Relaxed structures: Mg4In3Ga

Films of Mg4In3Ga with (110) faces were cut to different thicknesses. Each has the bulk's composition, and bare surfaces. Indices refer to the conventional cell of the ordered crystal (P4/mmm). The in-plane lattice was held at the bulk's, and all atoms relaxed.

Mg4In3Ga (P4/mmm), relaxed in r2SCAN:
{"group": "P4/mmm", "cell": {"a": 3.207, "c": 16.883}, "sites": [["Ga", "1d", 0.5, 0.5, 0.5], ["In", "1c", 0.5, 0.5, 0], ["In", "2h", 0.5, 0.5, 0.2618], ["Mg", "2g", 0, 0, 0.1312], ["Mg", "2g", 0, 0, 0.3938]]}

Mg4In3Ga (P4/mmm), relaxed in PBEsol:
{"group": "P4/mmm", "cell": {"a": 3.201, "c": 16.808}, "sites": [["Ga", "1d", 0.5, 0.5, 0.5], ["In", "1c", 0.5, 0.5, 0], ["In", "2h", 0.5, 0.5, 0.2614], ["Mg", "2g", 0, 0, 0.1308], ["Mg", "2g", 0, 0, 0.3927]]}

Mg4In3Ga (P4/mmm), relaxed in r2SCAN+rVV10:
{"group": "P4/mmm", "cell": {"a": 3.193, "c": 16.828}, "sites": [["Ga", "1d", 0.5, 0.5, 0.5], ["In", "1c", 0.5, 0.5, 0], ["In", "2h", 0.5, 0.5, 0.2616], ["Mg", "2g", 0, 0, 0.1311], ["Mg", "2g", 0, 0, 0.3935]]}

The (110) surface of Mg4In3Ga (P4/mmm), 4.5 Å film, relaxed in r2SCAN:
16
Lattice="16.8849 0 0 0 4.5346 0 0 0 15.2667" pbc="T T F"
In 0 0 6.481
In 4.336 0 6.483
In 12.549 0 6.483
Mg 2.168 2.267 6.517
Mg 6.514 2.267 6.489
Mg 10.371 2.267 6.489
Mg 14.717 2.267 6.517
Ga 8.442 0 6.702
Ga 8.442 2.267 8.565
Mg 2.168 0 8.75
Mg 14.717 0 8.75
Mg 6.514 0 8.778
Mg 10.371 0 8.778
In 0 2.267 8.785
In 4.336 2.267 8.784
In 12.549 2.267 8.784

The (110) surface of Mg4In3Ga (P4/mmm), 4.5 Å film, relaxed in PBEsol:
16
Lattice="16.8129 0 0 0 4.5257 0 0 0 15.2667" pbc="T T F"
In 0 0 6.487
In 4.308 0 6.483
In 12.505 0 6.483
Mg 2.149 2.263 6.498
Mg 6.467 2.263 6.468
Mg 10.346 2.263 6.468
Mg 14.664 2.263 6.498
Ga 8.406 0 6.736
Ga 8.406 2.263 8.531
Mg 2.149 0 8.769
Mg 6.467 0 8.798
Mg 10.346 0 8.798
Mg 14.664 0 8.769
In 0 2.263 8.779
In 4.308 2.263 8.783
In 12.505 2.263 8.783

The (110) surface of Mg4In3Ga (P4/mmm), 6.8 Å film, relaxed in r2SCAN:
24
Lattice="16.8849 0 0 0 4.5346 0 0 0 17.5334" pbc="T T F"
In 0 0 6.434
In 4.418 0 6.429
Ga 8.442 0 6.421
In 12.467 0 6.429
Mg 2.226 2.267 6.52
Mg 6.69 2.267 6.463
Mg 10.195 2.267 6.463
Mg 14.659 2.267 6.52
Mg 2.218 0 8.767
Mg 6.649 0 8.767
Mg 10.236 0 8.767
Mg 14.666 0 8.767
In 0 2.267 8.767
In 4.429 2.267 8.767
Ga 8.442 2.267 8.767
In 12.456 2.267 8.767
Mg 2.226 2.267 11.014
Mg 14.659 2.267 11.014
In 0 0 11.099
In 4.418 0 11.105
Ga 8.442 0 11.113
In 12.467 0 11.105
Mg 6.69 2.267 11.071
Mg 10.195 2.267 11.071

The (110) surface of Mg4In3Ga (P4/mmm), 6.8 Å film, relaxed in PBEsol:
24
Lattice="16.8129 0 0 0 4.5257 0 0 0 17.5334" pbc="T T F"
In 0 0 6.433
In 4.402 0 6.416
Ga 8.406 0 6.445
In 12.411 0 6.416
Mg 6.635 2.263 6.435
Mg 10.178 2.263 6.435
Mg 2.219 2.263 6.492
Mg 14.594 2.263 6.492
Mg 2.216 0 8.767
Mg 6.599 0 8.767
Mg 10.214 0 8.767
Mg 14.597 0 8.767
In 0 2.263 8.767
In 4.411 2.263 8.767
Ga 8.406 2.263 8.767
In 12.401 2.263 8.767
Mg 2.219 2.263 11.042
Mg 14.594 2.263 11.042
In 0 0 11.1
In 4.402 0 11.117
Ga 8.406 0 11.089
In 12.411 0 11.117
Mg 6.635 2.263 11.098
Mg 10.178 2.263 11.098

The (110) surface of Mg4In3Ga (P4/mmm), 9.1 Å film, relaxed in r2SCAN:
32
Lattice="16.8849 0 0 0 4.5346 0 0 0 19.8001" pbc="T T F"
In 0 0 6.354
In 4.414 0 6.397
In 12.471 0 6.397
Mg 2.204 2.267 6.435
Mg 14.681 2.267 6.435
Mg 6.668 2.267 6.523
Mg 10.217 2.267 6.523
Ga 8.442 0 6.603
Mg 2.175 0 8.744
Mg 14.71 0 8.744
In 0 2.267 8.695
In 4.357 2.267 8.706
In 12.528 2.267 8.706
Mg 6.538 0 8.788
Mg 10.347 0 8.788
Ga 8.442 2.267 8.824
Ga 8.442 0 10.976
Mg 6.538 2.267 11.012
Mg 10.347 2.267 11.012
In 0 0 11.105
In 4.357 0 11.094
In 12.528 0 11.094
Mg 2.175 2.267 11.056
Mg 14.71 2.267 11.056
Ga 8.442 2.267 13.197
Mg 6.668 0 13.277
Mg 10.217 0 13.277
Mg 2.204 0 13.365
Mg 14.681 0 13.365
In 0 2.267 13.446
In 4.414 2.267 13.403
In 12.471 2.267 13.403

The (110) surface of Mg4In3Ga (P4/mmm), 9.1 Å film, relaxed in PBEsol:
32
Lattice="16.8129 0 0 0 4.5257 0 0 0 19.8001" pbc="T T F"
In 0 0 6.376
In 4.395 0 6.411
In 12.418 0 6.411
Mg 2.191 2.263 6.418
Mg 14.622 2.263 6.418
Mg 6.623 2.263 6.515
Mg 10.19 2.263 6.515
Ga 8.406 0 6.628
Mg 2.166 0 8.744
Mg 14.647 0 8.744
In 0 2.263 8.711
In 4.335 2.263 8.715
In 12.478 2.263 8.715
Mg 6.496 0 8.792
Mg 10.317 0 8.792
Ga 8.406 2.263 8.829
Ga 8.406 0 10.971
Mg 6.496 2.263 11.008
Mg 10.317 2.263 11.008
In 0 0 11.089
In 4.335 0 11.085
In 12.478 0 11.085
Mg 2.166 2.263 11.056
Mg 14.647 2.263 11.056
Ga 8.406 2.263 13.172
Mg 6.623 0 13.285
Mg 10.19 0 13.285
Mg 2.191 0 13.383
Mg 14.622 0 13.383
In 0 2.263 13.424
In 4.395 2.263 13.389
In 12.418 2.263 13.389

The (110) surface of Mg4In3Ga (P4/mmm), 11.3 Å film, relaxed in r2SCAN:
40
Lattice="16.8849 0 0 0 4.5346 0 0 0 22.0667" pbc="T T F"
In 0 0 6.246
Mg 2.124 2.267 6.339
Mg 14.761 2.267 6.339
In 4.347 0 6.354
In 12.537 0 6.354
Mg 6.648 2.267 6.525
Mg 10.237 2.267 6.525
Ga 8.442 0 6.675
Mg 2.127 0 8.669
Mg 14.758 0 8.669
In 0 2.267 8.71
In 4.301 2.267 8.669
In 12.584 2.267 8.669
Mg 6.506 0 8.799
Mg 10.379 0 8.799
Ga 8.442 2.267 8.843
In 0 0 11.033
In 4.289 0 11.033
Ga 8.442 0 11.033
In 12.596 0 11.033
Mg 2.154 2.267 11.033
Mg 6.502 2.267 11.033
Mg 10.383 2.267 11.033
Mg 14.731 2.267 11.033
Ga 8.442 2.267 13.223
Mg 6.506 0 13.267
Mg 10.379 0 13.267
Mg 2.127 0 13.398
Mg 14.758 0 13.398
In 0 2.267 13.357
In 4.301 2.267 13.398
In 12.584 2.267 13.398
Ga 8.442 0 15.392
Mg 6.648 2.267 15.542
Mg 10.237 2.267 15.542
In 4.347 0 15.713
In 12.537 0 15.713
Mg 2.124 2.267 15.727
Mg 14.761 2.267 15.727
In 0 0 15.821

The (110) surface of Mg4In3Ga (P4/mmm), 11.3 Å film, relaxed in PBEsol:
40
Lattice="16.8129 0 0 0 4.5257 0 0 0 22.0667" pbc="T T F"
In 0 0 6.285
Mg 2.136 2.263 6.322
Mg 14.677 2.263 6.322
In 4.326 0 6.37
In 12.487 0 6.37
Mg 6.581 2.263 6.498
Mg 10.232 2.263 6.498
Ga 8.406 0 6.701
Mg 2.122 0 8.673
Mg 14.691 0 8.673
In 0 2.263 8.703
In 4.282 2.263 8.694
In 12.531 2.263 8.694
Mg 6.464 0 8.802
Mg 10.349 0 8.802
Ga 8.406 2.263 8.817
In 0 0 11.033
In 4.264 0 11.033
Ga 8.406 0 11.033
In 12.549 0 11.033
Mg 2.131 2.263 11.033
Mg 6.482 2.263 11.033
Mg 10.331 2.263 11.033
Mg 14.681 2.263 11.033
Ga 8.406 2.263 13.249
Mg 6.464 0 13.264
Mg 10.349 0 13.264
Mg 2.122 0 13.393
Mg 14.691 0 13.393
In 0 2.263 13.363
In 4.282 2.263 13.373
In 12.531 2.263 13.373
Ga 8.406 0 15.366
Mg 6.581 2.263 15.569
Mg 10.232 2.263 15.569
In 4.326 0 15.696
In 12.487 0 15.696
Mg 2.136 2.263 15.744
Mg 14.677 2.263 15.744
In 0 0 15.782

The (110) surface of Mg4In3Ga (P4/mmm), 11.3 Å film, relaxed in r2SCAN+rVV10:
40
Lattice="16.8264 0 0 0 4.5153 0 0 0 22.0667" pbc="T T F"
In 0 0 6.275
Mg 2.13 2.258 6.336
Mg 14.696 2.258 6.336
In 4.336 0 6.377
In 12.491 0 6.377
Mg 6.611 2.258 6.517
Mg 10.215 2.258 6.517
Ga 8.413 0 6.691
Mg 2.122 0 8.677
Mg 14.704 0 8.677
In 0 2.258 8.71
In 4.286 2.258 8.688
In 12.54 2.258 8.688
Mg 6.481 0 8.806
Mg 10.346 0 8.806
Ga 8.413 2.258 8.834
In 0 0 11.033
In 4.271 0 11.033
Ga 8.413 0 11.033
In 12.555 0 11.033
Mg 2.139 2.258 11.033
Mg 6.486 2.258 11.033
Mg 10.34 2.258 11.033
Mg 14.687 2.258 11.033
Ga 8.413 2.258 13.233
Mg 6.481 0 13.261
Mg 10.346 0 13.261
Mg 2.122 0 13.389
Mg 14.704 0 13.389
In 0 2.258 13.357
In 4.286 2.258 13.378
In 12.54 2.258 13.378
Ga 8.413 0 15.376
Mg 6.611 2.258 15.55
Mg 10.215 2.258 15.55
In 4.336 0 15.69
In 12.491 0 15.69
Mg 2.13 2.258 15.731
Mg 14.696 2.258 15.731
In 0 0 15.792
